Relaxed structures: Ge2Si3C2

One point defect at a time was put into Ge2Si3C2: C vacancy (site 2 of 4); C-on-Ge antisite (site 1 of 4); Ge vacancy (site 3 of 4). The perfect cell has 42 atoms. Its lattice was held, and the atoms relaxed.

Ge2Si3C2 (Cm), relaxed in r2SCAN:
{"group": "Cm", "cell": {"a": 5.971, "b": 3.447, "c": 20.495, "beta": 95.57}, "sites": [["C", "2a", 0.1353, 0.5, 0.9062], ["C", "2a", 0.2166, 0, 0.6501], ["C", "2a", 0.4259, 0.5, 0.7778], ["C", "2a", 0.4714, 0, 0.4142], ["Ge", "2a", 0.1027, 0.5, 0.8081], ["Ge", "2a", 0.2942, 0.5, 0.3826], ["Ge", "2a", 0.3497, 0, 0.0494], ["Ge", "2a", 0.3935, 0.5, 0.6808], ["Si", "2a", 0.0023, 0.5, 0.5069], ["Si", "2a", 0.0341, 0, 0.1024], ["Si", "2a", 0.0723, 0, 0.2162], ["Si", "2a", 0.1857, 0, 0.5572], ["Si", "2a", 0.2552, 0.5, 0.2651], ["Si", "2a", 0.311, 0, 0.9331]]}

Ge2Si3C2 (Cm), relaxed in PBEsol:
{"group": "Cm", "cell": {"a": 5.852, "b": 3.379, "c": 20.833, "beta": 95.37}, "sites": [["C", "2a", 0.1344, 0.5, 0.9039], ["C", "2a", 0.217, 0, 0.6508], ["C", "2a", 0.4254, 0.5, 0.7768], ["C", "2a", 0.4722, 0, 0.416], ["Ge", "2a", 0.1022, 0.5, 0.8072], ["Ge", "2a", 0.295, 0.5, 0.3843], ["Ge", "2a", 0.3482, 0, 0.0454], ["Ge", "2a", 0.3938, 0.5, 0.6814], ["Si", "2a", 0.0024, 0.5, 0.5067], ["Si", "2a", 0.0343, 0, 0.1038], ["Si", "2a", 0.072, 0, 0.2152], ["Si", "2a", 0.1867, 0, 0.5598], ["Si", "2a", 0.2565, 0.5, 0.2685], ["Si", "2a", 0.3099, 0, 0.9303]]}

A neutral C vacancy (site 2 of 4) in Ge2Si3C2 (Cm), 42-atom cell, relaxed in r2SCAN:
41
Lattice="0 -5.9706 0 -5.1707 2.9853 0 1.7236 -0.9951 -20.3986" pbc="T T T"
Si -1.725 -2.984 -18.976
Si -3.448 0.001 -18.987
Si -0.002 0.001 -18.976
C -3.449 -1.98 -18.438
C 0.006 -1.994 -18.438
C -1.734 0.991 -18.438
Ge -3.449 -1.982 -16.415
Ge 0.003 -1.992 -16.414
Ge -1.732 0.993 -16.415
C -3.45 -3.955 -15.813
C -0.023 -3.991 -15.813
C -1.706 -1.005 -15.811
Ge -0.109 -4.04 -13.803
Ge -3.45 -3.857 -13.803
Ge -1.621 -1.055 -13.801
C -0.002 -5.969 -13.177
C -1.726 -2.984 -13.177
Si -3.452 0.003 -12.728
Si 0.001 -5.97 -11.289
Si -1.723 -2.987 -11.289
Si 0.38 -2.21 -10.356
Si -3.444 -1.556 -10.348
Si -2.098 0.775 -10.348
C -3.443 -1.972 -8.46
C 0.023 -2.004 -8.465
C -1.737 0.983 -8.46
Ge -3.444 -3.972 -7.828
Ge -0.005 -3.987 -7.828
Ge -1.709 -1.003 -7.829
Si -3.446 -3.975 -5.407
Si -0.004 -3.984 -5.407
Si -1.714 -1.001 -5.407
Si 0.002 -5.97 -4.38
Si -1.723 -2.987 -4.38
Si -3.444 -0.002 -4.399
Si 0 -5.969 -2.06
Si -1.725 -2.986 -2.06
Si -3.446 -0.001 -2.071
Ge -3.448 -1.987 -0.963
Ge 0.002 -1.992 -0.971
Ge -1.727 0.994 -0.963

A neutral C vacancy (site 2 of 4) in Ge2Si3C2 (Cm), 42-atom cell, relaxed in PBEsol:
41
Lattice="0 -5.8522 0 -5.0681 2.9261 0 1.6894 -0.9754 -20.7419" pbc="T T T"
Si -1.691 -2.925 -19.227
Si -3.38 0.001 -19.237
Si -0.001 0.001 -19.227
C 0.005 -1.953 -18.693
C -3.38 -1.943 -18.693
C -1.696 0.972 -18.693
Ge 0.005 -1.954 -16.661
Ge -3.379 -1.943 -16.661
Ge -1.696 0.972 -16.661
C -3.38 -3.883 -16.05
C -0.016 -3.91 -16.05
C -1.675 -0.984 -16.05
Ge -0.092 -3.954 -14.039
Ge -3.379 -3.796 -14.039
Ge -1.598 -1.028 -14.039
C -1.69 -2.926 -13.406
C 0 0 -13.406
Si -3.379 0 -12.892
Si -1.69 -2.926 -11.523
Si 0 0 -11.523
Si 0.376 -2.168 -10.55
Si -3.378 -1.517 -10.549
Si -2.065 0.758 -10.549
C 0.015 -1.96 -8.66
C -3.377 -1.936 -8.659
C -1.701 0.966 -8.659
Ge -3.377 -3.891 -8.02
Ge -0.008 -3.908 -8.02
Ge -1.678 -0.982 -8.02
Si -3.379 -3.895 -5.585
Si -0.005 -3.905 -5.585
Si -1.68 -0.981 -5.585
Si -3.376 -0.002 -4.463
Si 0.001 -5.851 -4.444
Si -1.69 -2.928 -4.444
Si -0.001 -5.849 -2.124
Si -1.693 -2.927 -2.124
Si -3.377 -0.001 -2.136
Ge 0.003 -1.952 -0.904
Ge -3.38 -1.946 -0.894
Ge -1.694 0.974 -0.894

A neutral C-on-Ge antisite (site 1 of 4) in Ge2Si3C2 (Cm), 42-atom cell, relaxed in r2SCAN:
42
Lattice="0 -5.9706 0 -5.1707 2.9853 0 1.7236 -0.9951 -20.3986" pbc="T T T"
Si 0 0 -19.34
Si -1.724 -2.985 -19.135
Si -3.447 0 -19.135
C -3.463 -1.999 -18.621
C 0 -1.972 -18.621
C -1.708 0.986 -18.621
Ge -3.465 -2.001 -16.598
Ge 0 -1.969 -16.598
Ge -1.706 0.985 -16.597
C 0 -3.973 -15.948
C -1.73 -0.999 -15.948
C -3.441 1.987 -15.948
Ge 0 -3.976 -13.945
Ge -1.727 -0.997 -13.945
Ge -3.444 1.988 -13.945
C -1.724 -2.987 -13.288
C -3.446 0.001 -13.288
C -0.001 0.001 -13.296
Si -1.724 -2.988 -11.374
Si -3.445 0.001 -11.374
Si -0.003 0.001 -11.379
Si -3.448 -1.991 -10.328
Si 0 -1.989 -10.328
Si -1.723 0.995 -10.312
C -3.448 -1.99 -8.419
C 0 -1.99 -8.419
C -1.723 0.995 -8.395
Ge 0.011 -3.974 -7.738
Ge -1.724 -1.007 -7.738
Ge -3.458 1.996 -7.738
Si 0.034 -3.961 -5.286
Si -1.724 -1.034 -5.286
Si -3.48 2.009 -5.286
Si -1.724 -3.045 -4.247
Si -3.395 0.03 -4.247
Si -0.052 0.03 -4.248
Si -1.723 -3.293 -1.856
Si -3.181 0.154 -1.856
Si -0.266 0.154 -1.857
Ge -3.447 -1.99 -1.077
Ge 0 -1.99 -1.077
C -1.723 0.995 -0.988

A neutral C-on-Ge antisite (site 1 of 4) in Ge2Si3C2 (Cm), 42-atom cell, relaxed in PBEsol:
42
Lattice="0 -5.8522 0 -5.0681 2.9261 0 1.6894 -0.9754 -20.7419" pbc="T T T"
Si 0 0 -19.63
Si -1.689 -2.926 -19.424
Si -3.379 0 -19.424
C -3.395 -1.96 -18.903
C 0 -1.932 -18.903
C -1.673 0.966 -18.904
Ge -3.395 -1.96 -16.877
Ge 0 -1.932 -16.877
Ge -1.673 0.966 -16.878
C 0 -3.894 -16.213
C -1.696 -0.979 -16.213
C -3.372 1.947 -16.213
Ge 0 -3.897 -14.21
Ge -1.693 -0.977 -14.21
Ge -3.376 1.949 -14.21
C -1.69 -2.925 -13.54
C -3.379 0 -13.54
C 0 0 -13.549
Si -1.69 -2.927 -11.63
Si -3.378 0.001 -11.63
Si -0.002 0.001 -11.636
Si -3.381 -1.951 -10.493
Si -0.001 -1.949 -10.493
Si -1.689 0.975 -10.491
C -3.381 -1.95 -8.591
C -0.001 -1.949 -8.591
C -1.69 0.976 -8.587
Ge 0.001 -3.899 -7.902
Ge -1.691 -0.977 -7.902
Ge -3.382 1.953 -7.902
Si 0.05 -3.875 -5.43
Si -1.687 -1.032 -5.43
Si -3.428 1.979 -5.43
Si -1.688 -3.001 -4.25
Si -3.313 0.036 -4.25
Si -0.063 0.036 -4.246
Si -1.689 -3.251 -1.855
Si -3.097 0.162 -1.855
Si -0.28 0.161 -1.851
Ge -3.377 -1.951 -1.035
Ge 0.001 -1.952 -1.035
C -1.689 0.975 -0.908

A neutral Ge vacancy (site 3 of 4) in Ge2Si3C2 (Cm), 42-atom cell, relaxed in r2SCAN:
41
Lattice="0 -5.9706 0 -5.1707 2.9853 0 1.7236 -0.9951 -20.3986" pbc="T T T"
Si -1.73 -2.99 -18.987
Si -3.446 0.008 -18.987
Si 0.006 -0.003 -18.987
C -3.447 -1.976 -18.485
C -0.013 -1.997 -18.485
C -1.711 0.988 -18.483
Ge -3.448 -2.025 -16.424
Ge 0.03 -1.972 -16.424
Ge -1.755 1.013 -16.423
C -3.448 1.991 -16.054
C 0 -3.98 -15.868
C -1.724 -0.995 -15.868
Ge 0 -3.98 -13.889
Ge -1.724 -0.996 -13.889
C -1.379 -2.786 -13.193
C -3.447 -0.398 -13.193
C -0.344 0.199 -13.195
Si -1.737 -2.994 -11.464
Si -3.447 0.016 -11.464
Si 0.015 -0.009 -11.466
Si -3.448 -1.976 -10.344
Si -0.013 -1.997 -10.344
Si -1.709 0.987 -10.344
C -3.448 -2.001 -8.456
C 0.009 -1.984 -8.456
C -1.731 1 -8.456
Ge 0 -3.979 -7.818
Ge -1.725 -0.996 -7.818
Ge -3.446 1.989 -7.804
Si -0.001 -3.975 -5.419
Si -1.729 -0.997 -5.419
Si -3.443 1.988 -5.402
Si -1.721 -2.983 -4.404
Si -3.448 -0.003 -4.404
Si -0.004 0.002 -4.424
Si -1.72 -2.984 -2.084
Si -3.446 -0.004 -2.084
Si -0.003 0.001 -2.11
Ge -3.455 -1.998 -0.985
Ge 0.003 -1.98 -0.985
Ge -1.717 0.991 -0.985

A neutral Ge vacancy (site 3 of 4) in Ge2Si3C2 (Cm), 42-atom cell, relaxed in PBEsol:
41
Lattice="0 -5.8522 0 -5.0681 2.9261 0 1.6894 -0.9754 -20.7419" pbc="T T T"
Si -1.698 -2.931 -19.243
Si -3.379 0.01 -19.243
Si 0.005 -0.003 -19.243
C -0.016 -1.959 -18.752
C -3.38 -1.933 -18.752
C -1.676 0.968 -18.748
Ge -3.381 -1.978 -16.681
Ge 0.023 -1.935 -16.681
Ge -1.716 0.991 -16.679
C -3.381 1.952 -16.29
C -0.001 -3.9 -16.118
C -1.691 -0.975 -16.118
Ge 0 -3.901 -14.135
Ge -1.69 -0.976 -14.135
C -1.4 -2.759 -13.44
C -3.378 -0.334 -13.44
C -0.289 0.167 -13.443
Si -1.727 -2.949 -11.708
Si -3.378 0.044 -11.708
Si 0.04 -0.023 -11.712
Si -0.032 -1.969 -10.518
Si -3.379 -1.913 -10.518
Si -1.653 0.955 -10.518
C -3.378 -1.957 -8.636
C 0.005 -1.948 -8.636
C -1.69 0.976 -8.637
Ge 0.002 -3.9 -7.982
Ge -1.69 -0.978 -7.982
Ge -3.374 1.948 -7.985
Si 0.001 -3.886 -5.576
Si -1.702 -0.984 -5.576
Si -3.362 1.941 -5.572
Si 0.002 -0.001 -4.498
Si -1.688 -2.927 -4.446
Si -3.377 -0.001 -4.446
Si -0.009 0.005 -2.191
Si -1.684 -2.92 -2.133
Si -3.381 -0.007 -2.133
Ge -3.4 -1.968 -0.918
Ge 0.005 -1.924 -0.918
Ge -1.678 0.969 -0.919
